Relaxed structures: SiAl2

Films of SiAl2 with (10-10) faces were cut to different thicknesses. Each has the bulk's composition, and bare surfaces. The in-plane lattice was held at the bulk's, and all atoms relaxed.

SiAl2 (P-3m1), relaxed in PW91 (GPAW):
{"group": "P-3m1", "cell": {"a": 2.852, "c": 6.748}, "sites": [["Al", "2d", "1/3", "2/3", 0.3286], ["Si", "1a", 0, 0, 0]]}

The (10-10) surface of SiAl2 (P-3m1), 7.4 Å film, relaxed in PBE (Quantum ESPRESSO):
9
Lattice="2.8426 0 0 0 6.7318 0 0 0 19.5638" pbc="T T F"
Al 0 2.209 6.531
Si 1.421 0.085 7.536
Al 0 4.546 8.042
Al 1.421 2.247 9.042
Si 0 0 9.782
Al 1.421 4.484 10.522
Al 0 2.186 11.522
Si 1.421 6.647 12.028
Al 0 4.523 13.033

The (10-10) surface of SiAl2 (P-3m1), 7.4 Å film, relaxed in PW91 (GPAW):
9
Lattice="2.8523 0 0 0 6.7477 0 0 0 19.5638" pbc="T T F"
Al 0 2.218 6.519
Si 1.426 0.089 7.526
Al 0 4.558 8.032
Al 1.426 2.255 9.04
Si 0 0 9.782
Al 1.426 4.493 10.524
Al 0 2.19 11.532
Si 1.426 6.659 12.038
Al 0 4.529 13.045

The (10-10) surface of SiAl2 (P-3m1), 12.3 Å film, relaxed in PBE (Quantum ESPRESSO):
15
Lattice="2.8426 0 0 0 6.7318 0 0 0 24.4866" pbc="T T F"
Al 0 2.112 6.543
Si 1.421 0.06 7.591
Al 0 4.523 8.019
Al 1.421 2.265 9.026
Si 0 6.728 9.841
Al 1.421 4.534 10.56
Al 0 2.208 11.448
Si 1.421 0 12.243
Al 0 4.524 13.038
Al 1.421 2.198 13.927
Si 0 0.004 14.646
Al 1.421 4.467 15.46
Al 0 2.208 16.467
Si 1.421 6.672 16.896
Al 0 4.62 17.943

The (10-10) surface of SiAl2 (P-3m1), 12.3 Å film, relaxed in PW91 (GPAW):
15
Lattice="2.8523 0 0 0 6.7477 0 0 0 24.4866" pbc="T T F"
Al 0 2.144 6.511
Si 1.426 0.093 7.566
Al 0 4.556 7.998
Al 1.426 2.293 9.013
Si 0 0.009 9.824
Al 1.426 4.561 10.557
Al 0 2.217 11.439
Si 1.426 0 12.243
Al 0 4.531 13.047
Al 1.426 2.187 13.93
Si 0 6.739 14.663
Al 1.426 4.454 15.474
Al 0 2.192 16.489
Si 1.426 6.655 16.921
Al 0 4.603 17.975

The (10-10) surface of SiAl2 (P-3m1), 17.2 Å film, relaxed in PBE (Quantum ESPRESSO):
21
Lattice="2.8426 0 0 0 6.7318 0 0 0 29.4095" pbc="T T F"
Al 0 2.094 6.549
Si 1.421 0.027 7.569
Al 0 4.507 8
Al 1.421 2.263 9.024
Si 0 0.004 9.823
Al 1.421 4.549 10.56
Al 0 2.233 11.434
Si 1.421 0.035 12.221
Al 0 4.544 13.04
Al 1.421 2.211 13.899
Si 0 0 14.705
Al 1.421 4.521 15.51
Al 0 2.188 16.369
Si 1.421 6.697 17.188
Al 0 4.499 17.975
Al 1.421 2.182 18.85
Si 0 6.728 19.586
Al 1.421 4.469 20.385
Al 0 2.225 21.409
Si 1.421 6.704 21.84
Al 0 4.638 22.86

The (10-10) surface of SiAl2 (P-3m1), 17.2 Å film, relaxed in PW91 (GPAW):
21
Lattice="2.8523 0 0 0 6.7477 0 0 0 29.4095" pbc="T T F"
Al 0 2.104 6.517
Si 1.426 0.035 7.54
Al 0 4.523 7.97
Al 1.426 2.276 9.003
Si 0 0.001 9.795
Al 1.426 4.565 10.547
Al 0 2.235 11.419
Si 1.426 0.036 12.22
Al 0 4.551 13.033
Al 1.426 2.217 13.897
Si 0 0 14.705
Al 1.426 4.531 15.512
Al 0 2.197 16.376
Si 1.426 6.712 17.189
Al 0 4.513 17.991
Al 1.426 2.183 18.862
Si 0 6.746 19.614
Al 1.426 4.472 20.406
Al 0 2.225 21.44
Si 1.426 6.712 21.869
Al 0 4.644 22.892

The (10-10) surface of SiAl2 (P-3m1), 22.2 Å film, relaxed in PBE (Quantum ESPRESSO):
27
Lattice="2.8426 0 0 0 6.7318 0 0 0 34.3323" pbc="T T F"
Al 0 2.068 6.562
Si 1.421 6.728 7.61
Al 0 4.482 8.021
Al 1.421 2.243 9.043
Si 0 6.702 9.844
Al 1.421 4.54 10.577
Al 0 2.215 11.445
Si 1.421 0.036 12.28
Al 0 4.559 13.049
Al 1.421 2.246 13.902
Si 0 0.039 14.718
Al 1.421 4.56 15.526
Al 0 2.218 16.351
Si 1.421 0 17.166
Al 0 4.514 17.981
Al 1.421 2.172 18.807
Si 0 6.693 19.615
Al 1.421 4.486 20.43
Al 0 2.173 21.283
Si 1.421 6.696 22.052
Al 0 4.517 22.887
Al 1.421 2.192 23.756
Si 0 0.029 24.488
Al 1.421 4.489 25.29
Al 0 2.25 26.311
Si 1.421 0.004 26.722
Al 0 4.664 27.77

The (10-10) surface of SiAl2 (P-3m1), 22.2 Å film, relaxed in PW91 (GPAW):
27
Lattice="2.8523 0 0 0 6.7477 0 0 0 34.3323" pbc="T T F"
Al 0 2.071 6.525
Si 1.426 6.743 7.569
Al 0 4.49 7.979
Al 1.426 2.25 9.014
Si 0 6.708 9.808
Al 1.426 4.549 10.555
Al 0 2.21 11.421
Si 1.426 0.036 12.274
Al 0 4.56 13.032
Al 1.426 2.252 13.893
Si 0 0.037 14.704
Al 1.426 4.57 15.519
Al 0 2.222 16.348
Si 1.426 0 17.166
Al 0 4.525 17.984
Al 1.426 2.178 18.813
Si 0 6.71 19.628
Al 1.426 4.496 20.44
Al 0 2.188 21.3
Si 1.426 6.712 22.058
Al 0 4.538 22.911
Al 1.426 2.198 23.777
Si 0 0.04 24.525
Al 1.426 4.498 25.319
Al 0 2.257 26.353
Si 1.426 0.005 26.763
Al 0 4.677 27.807
